Relaxed structures: InGa2As2Sb

Films of InGa2As2Sb with (11-20) faces were cut to different thicknesses. Each has the bulk's composition, and bare surfaces. Indices refer to the conventional cell of the ordered crystal (P3m1). The in-plane lattice was held at the bulk's, and all atoms relaxed.

InGa2As2Sb (P3m1), relaxed in PBEsol (SIESTA):
{"group": "P3m1", "cell": {"a": 4.231, "c": 10.475}, "sites": [["As", "1a", 0, 0, 0.3968], ["As", "1c", "2/3", "1/3", 0.0899], ["Ga", "1b", "1/3", "2/3", 0.0209], ["Ga", "1c", "2/3", "1/3", 0.3273], ["In", "1a", 0, 0, 0.6484], ["Sb", "1b", "1/3", "2/3", 0.7667]]}

The (11-20) surface of InGa2As2Sb (P3m1), 4.3 Å film, relaxed in r2SCAN (VASP):
12
Lattice="10.4336 0 0 0 7.2937 0 0 0 15.136" pbc="T T F"
Sb 2.341 3.793 5.935
As 6.098 6.36 6.423
As 9.412 1.342 6.461
Ga 0.031 3.426 7.191
In 3.645 5.901 7.282
Ga 7.165 1.058 7.353
Ga 7.165 4.705 7.783
In 3.645 2.255 7.854
Ga 0.031 7.073 7.945
As 6.098 2.714 8.713
As 9.412 4.988 8.675
Sb 2.341 0.146 9.201

The (11-20) surface of InGa2As2Sb (P3m1), 4.3 Å film, relaxed in PBE (VASP):
12
Lattice="10.5757 0 0 0 7.3999 0 0 0 15.136" pbc="T T F"
Sb 2.375 3.846 5.926
As 9.539 1.366 6.428
As 6.182 6.448 6.39
Ga 0.029 3.48 7.192
Ga 7.259 1.075 7.345
In 3.698 5.986 7.274
Ga 7.259 4.774 7.791
In 3.698 2.286 7.862
Ga 0.029 7.18 7.944
As 6.182 2.748 8.746
As 9.539 5.066 8.708
Sb 2.375 0.146 9.21

The (11-20) surface of InGa2As2Sb (P3m1), 4.3 Å film, relaxed in PBEsol (SIESTA):
12
Lattice="10.4755 0 0 0 7.3288 0 0 0 15.136" pbc="T T F"
Sb 2.349 3.82 5.938
As 9.445 1.359 6.416
As 6.117 6.387 6.38
Ga 0.035 3.444 7.215
In 3.669 5.921 7.297
Ga 7.192 1.057 7.36
In 3.669 2.256 7.839
Ga 7.192 4.721 7.776
Ga 0.035 7.108 7.921
As 9.445 5.023 8.72
As 6.117 2.722 8.756
Sb 2.349 0.156 9.198

The (11-20) surface of InGa2As2Sb (P3m1), 6.4 Å film, relaxed in r2SCAN (VASP):
18
Lattice="10.4336 0 0 0 7.2937 0 0 0 17.2721" pbc="T T F"
Sb 2.457 3.517 5.997
As 9.476 1.247 6.446
As 6.334 6.111 6.429
In 3.726 5.897 6.74
Ga 10.423 3.454 6.98
Ga 7.133 1.043 7.057
Sb 2.353 0.142 8.636
Ga 10.113 0.189 8.636
As 6.079 2.649 8.636
In 3.376 2.748 8.636
As 9.437 5.022 8.636
Ga 6.92 5.064 8.636
Ga 7.133 1.043 10.215
Ga 10.423 3.454 10.292
In 3.726 5.897 10.532
As 9.476 1.247 10.826
As 6.334 6.111 10.843
Sb 2.457 3.517 11.275

The (11-20) surface of InGa2As2Sb (P3m1), 6.4 Å film, relaxed in PBE (VASP):
18
Lattice="10.5757 0 0 0 7.3999 0 0 0 17.2721" pbc="T T F"
Sb 2.495 3.562 5.974
As 9.608 1.262 6.408
As 6.421 6.199 6.393
In 3.777 5.973 6.724
Ga 7.228 1.06 7.037
Ga 10.568 3.503 6.961
Sb 2.384 0.141 8.636
Ga 10.242 0.208 8.636
As 6.16 2.693 8.636
In 3.419 2.782 8.636
As 9.566 5.101 8.636
Ga 7.011 5.154 8.636
Ga 7.228 1.06 10.235
Ga 10.568 3.503 10.311
In 3.777 5.973 10.548
As 9.608 1.262 10.864
As 6.421 6.199 10.879
Sb 2.495 3.562 11.298

The (11-20) surface of InGa2As2Sb (P3m1), 6.4 Å film, relaxed in PBEsol (SIESTA):
18
Lattice="10.4755 0 0 0 7.3288 0 0 0 17.2721" pbc="T T F"
Sb 2.484 3.52 5.995
As 9.523 1.243 6.414
As 6.36 6.127 6.402
In 3.736 5.919 6.753
Ga 0.002 3.469 6.98
Ga 7.157 1.047 7.054
Sb 2.348 0.153 8.636
Ga 10.129 0.215 8.636
As 6.099 2.673 8.636
In 3.385 2.771 8.636
Ga 6.938 5.109 8.636
As 9.475 5.058 8.636
Ga 7.157 1.047 10.218
Ga 0.002 3.469 10.292
In 3.736 5.919 10.519
As 9.523 1.243 10.858
As 6.36 6.127 10.87
Sb 2.484 3.52 11.277

The (11-20) surface of InGa2As2Sb (P3m1), 8.5 Å film, relaxed in r2SCAN (VASP):
24
Lattice="10.4336 0 0 0 7.2937 0 0 0 19.4081" pbc="T T F"
Sb 2.39 3.565 5.846
As 9.511 1.228 6.526
As 6.342 6.113 6.478
In 3.742 5.813 6.825
Ga 0.023 3.432 7.094
Ga 7.195 1.002 7.215
In 3.481 2.61 8.31
Ga 10.205 0.095 8.616
Ga 6.939 4.981 8.594
Sb 2.426 0.07 8.712
As 6.129 2.585 8.722
As 9.437 4.975 8.723
As 9.437 1.328 10.686
Sb 2.426 3.717 10.696
As 6.129 6.232 10.686
Ga 6.939 1.334 10.814
Ga 10.205 3.742 10.792
In 3.481 6.257 11.098
Ga 7.195 4.649 12.193
Ga 0.023 7.079 12.314
In 3.742 2.166 12.583
As 6.342 2.466 12.93
As 9.511 4.874 12.882
Sb 2.39 7.212 13.562

The (11-20) surface of InGa2As2Sb (P3m1), 8.5 Å film, relaxed in PBE (VASP):
24
Lattice="10.5757 0 0 0 7.3999 0 0 0 19.4081" pbc="T T F"
Sb 2.425 3.619 5.808
As 6.424 6.203 6.428
As 9.645 1.241 6.478
In 3.789 5.896 6.8
Ga 0.024 3.479 7.065
Ga 7.294 1.017 7.185
In 3.528 2.638 8.289
Ga 10.346 0.1 8.603
Ga 7.03 5.061 8.577
Sb 2.461 0.069 8.71
As 6.21 2.626 8.71
As 9.565 5.05 8.712
As 9.565 1.35 10.696
Sb 2.461 3.769 10.698
As 6.21 6.326 10.698
Ga 7.03 1.361 10.831
Ga 10.346 3.8 10.805
In 3.528 6.338 11.119
Ga 7.294 4.717 12.224
Ga 0.024 7.179 12.343
In 3.789 2.196 12.608
As 9.645 4.941 12.93
As 6.424 2.503 12.98
Sb 2.425 7.319 13.6

The (11-20) surface of InGa2As2Sb (P3m1), 8.5 Å film, relaxed in PBEsol (SIESTA):
24
Lattice="10.4755 0 0 0 7.3288 0 0 0 19.4081" pbc="T T F"
Sb 2.408 3.585 5.838
As 6.36 6.129 6.445
As 9.564 1.222 6.493
In 3.75 5.836 6.854
Ga 0.037 3.442 7.103
Ga 7.229 0.994 7.215
In 3.496 2.624 8.296
Ga 10.242 0.104 8.614
Ga 6.955 5.015 8.589
Sb 2.432 0.082 8.735
As 6.15 2.602 8.726
As 9.469 5.008 8.725
As 9.469 1.344 10.683
Sb 2.432 3.747 10.673
As 6.15 6.267 10.682
Ga 6.955 1.35 10.819
Ga 10.242 3.768 10.795
In 3.496 6.289 11.112
Ga 7.229 4.659 12.193
Ga 0.037 7.106 12.305
In 3.75 2.172 12.554
As 9.564 4.887 12.916
As 6.36 2.465 12.963
Sb 2.408 7.249 13.57
